Relaxed structures: NiAl5

Films of NiAl5 with (001) faces were cut to different thicknesses. Each has the bulk's composition, and bare surfaces. Indices refer to the conventional cell of the ordered crystal (P2/m). On the cubic axes of the simpler crystal in which Al and Ni aren't told apart, (001) is of the type {111}. The in-plane lattice was held at the bulk's, and all atoms relaxed.

The (001) surface of NiAl5 (P2/m), 6.6 Å film, relaxed in r2SCAN (VASP):
6
Lattice="4.7354 0 0 0 2.8028 0 0 0 17.3859" pbc="T T F"
Al 1.608 1.401 6.395
Al 4.025 0 6.62
Al 2.322 0 8.693
Ni 4.689 1.401 8.693
Al 0.618 0 10.766
Al 3.036 1.401 10.991

The (001) surface of NiAl5 (P2/m), 6.6 Å film, relaxed in PBEsol (VASP):
6
Lattice="4.7608 0 0 0 2.8148 0 0 0 17.3859" pbc="T T F"
Al 1.64 1.407 6.379
Al 4.074 0 6.631
Al 2.334 0 8.693
Ni 4.715 1.407 8.693
Al 0.594 0 10.755
Al 3.028 1.407 11.007

The (001) surface of NiAl5 (P2/m), 13.1 Å film, relaxed in r2SCAN (VASP):
12
Lattice="4.7354 0 0 0 2.8028 0 0 0 23.9427" pbc="T T F"
Al 3.099 1.401 6.38
Al 0.642 0 6.775
Al 2.506 0 8.708
Ni 4.595 1.401 8.815
Al 0.71 0 10.717
Al 3.118 1.401 10.925
Al 1.433 1.401 13.018
Al 3.842 0 13.226
Ni 4.692 1.401 15.128
Al 2.046 0 15.235
Al 3.91 0 17.168
Al 1.452 1.401 17.562

The (001) surface of NiAl5 (P2/m), 13.1 Å film, relaxed in PBEsol (VASP):
12
Lattice="4.7608 0 0 0 2.8148 0 0 0 23.9427" pbc="T T F"
Al 3.084 1.407 6.335
Al 0.617 0 6.805
Al 2.555 0 8.694
Ni 4.616 1.407 8.826
Al 0.73 0 10.697
Al 3.149 1.407 10.932
Al 1.427 1.407 13.011
Al 3.846 0 13.245
Ni 4.721 1.407 15.116
Al 2.021 0 15.249
Al 3.959 0 17.137
Al 1.493 1.407 17.608

The (001) surface of NiAl5 (P2/m), 19.7 Å film, relaxed in r2SCAN (VASP):
18
Lattice="4.7354 0 0 0 2.8028 0 0 0 30.4994" pbc="T T F"
Al 2.933 1.401 6.287
Al 0.496 0 6.753
Al 2.462 0 8.644
Ni 4.573 1.401 8.811
Al 0.701 0 10.715
Al 3.097 1.401 10.891
Al 1.461 1.401 13.054
Al 3.898 0 13.201
Al 2.23 0 15.25
Ni 4.598 1.401 15.25
Al 0.562 0 17.298
Al 2.999 1.401 17.445
Al 1.363 1.401 19.609
Al 3.759 0 19.784
Ni 4.623 1.401 21.688
Al 1.997 0 21.855
Al 3.964 0 23.747
Al 1.526 1.401 24.213

The (001) surface of NiAl5 (P2/m), 19.7 Å film, relaxed in PBEsol (VASP):
18
Lattice="4.7608 0 0 0 2.8148 0 0 0 30.4994" pbc="T T F"
Al 2.877 1.407 6.233
Al 0.443 0 6.782
Al 2.511 0 8.622
Ni 4.6 1.407 8.835
Al 0.729 0 10.701
Al 3.132 1.407 10.894
Al 1.474 1.407 13.05
Al 3.932 0 13.213
Al 2.242 0 15.25
Ni 4.622 1.407 15.25
Al 0.551 0 17.286
Al 3.01 1.407 17.449
Al 1.352 1.407 19.606
Al 3.755 0 19.798
Ni 4.644 1.407 21.664
Al 1.972 0 21.878
Al 4.041 0 23.717
Al 1.606 1.407 24.266
